Relaxed structures: ZnPt

Films of ZnPt with (001) faces were cut to different thicknesses. Each has the bulk's composition, and bare surfaces. The in-plane lattice was held at the bulk's, and all atoms relaxed.

The (001) surface of ZnPt (P213), 4.9 Å film, relaxed in PBEsol (Quantum ESPRESSO):
8
Lattice="4.8506 0 0 0 4.8506 0 0 0 16.42" pbc="T T F"
Zn 3.149 1.814 6.599
Pt 4.138 4.19 6.762
Zn 1.713 4.103 7.246
Pt 0.702 1.692 7.446
Pt 3.127 0.733 8.974
Zn 4.139 3.173 9.174
Pt 1.712 3.085 9.658
Zn 0.723 0.612 9.821

The (001) surface of ZnPt (P213), 7.3 Å film, relaxed in PBEsol (Quantum ESPRESSO):
12
Lattice="4.8506 0 0 0 4.8506 0 0 0 18.8515" pbc="T T F"
Zn 3.281 1.808 6.603
Pt 4.236 4.209 6.727
Zn 1.806 4.046 7.268
Pt 0.845 1.666 7.484
Pt 3.088 0.684 8.988
Zn 4.171 3.096 8.999
Zn 0.679 0.67 9.852
Pt 1.763 3.109 9.863
Pt 4.005 4.091 11.368
Zn 3.045 1.621 11.584
Pt 0.614 1.784 12.124
Zn 1.569 4.234 12.248

The (001) surface of ZnPt (P213), 9.7 Å film, relaxed in PBEsol (Quantum ESPRESSO):
16
Lattice="4.8506 0 0 0 4.8506 0 0 0 21.2829" pbc="T T F"
Zn 3.224 1.79 6.582
Pt 4.165 4.184 6.718
Zn 1.733 4.022 7.244
Pt 0.787 1.651 7.482
Pt 3.049 0.662 8.949
Zn 4.099 3.087 8.998
Zn 0.667 0.773 9.907
Pt 1.679 3.164 9.917
Zn 3.093 1.653 11.376
Pt 4.104 4.112 11.366
Pt 0.624 1.763 12.334
Zn 1.673 4.189 12.285
Pt 3.213 0.775 13.801
Zn 4.158 3.254 14.039
Pt 1.74 3.092 14.565
Zn 0.798 0.635 14.701
